Relaxed structures: InGa

Films of InGa with (110) faces were cut to different thicknesses. Each has the bulk's composition, and bare surfaces. The in-plane lattice was held at the bulk's, and all atoms relaxed.

The (110) surface of InGa (Pm-3m), 7.5 Å film, relaxed in PBEsol:
6
Lattice="3.5287 0 0 0 4.9903 0 0 0 17.9906" pbc="T T F"
In 0 2.495 6.487
Ga 1.764 0 6.557
In 0 0 8.995
Ga 1.764 2.495 8.995
Ga 1.764 0 11.433
In 0 2.495 11.503

The (110) surface of InGa (Pm-3m), 10.0 Å film, relaxed in PBEsol:
8
Lattice="3.5287 0 0 0 4.9903 0 0 0 20.4859" pbc="T T F"
In 0 2.495 6.565
Ga 1.764 0 6.664
Ga 1.764 2.495 9.007
In 0 0 9.082
In 0 2.495 11.404
Ga 1.764 0 11.479
Ga 1.764 2.495 13.822
In 0 0 13.92

The (110) surface of InGa (Pm-3m), 12.5 Å film, relaxed in PBEsol:
10
Lattice="3.5287 0 0 0 4.9903 0 0 0 22.9812" pbc="T T F"
Ga 1.764 0 6.537
In 0 2.495 6.57
In 0 0 9.029
Ga 1.764 2.495 9.057
Ga 1.764 0 11.491
In 0 2.495 11.491
Ga 1.764 2.495 13.924
In 0 0 13.952
Ga 1.764 0 16.444
In 0 2.495 16.411

The (110) surface of InGa (Pm-3m), 15.0 Å film, relaxed in PBEsol:
12
Lattice="3.5287 0 0 0 4.9903 0 0 0 25.4764" pbc="T T F"
In 0 2.495 6.417
Ga 1.764 0 6.742
Ga 1.764 2.495 8.838
In 0 0 9.168
In 0 2.495 11.28
Ga 1.764 0 11.76
Ga 1.764 2.495 13.716
In 0 0 14.196
In 0 2.495 16.309
Ga 1.764 0 16.639
Ga 1.764 2.495 18.735
In 0 0 19.059
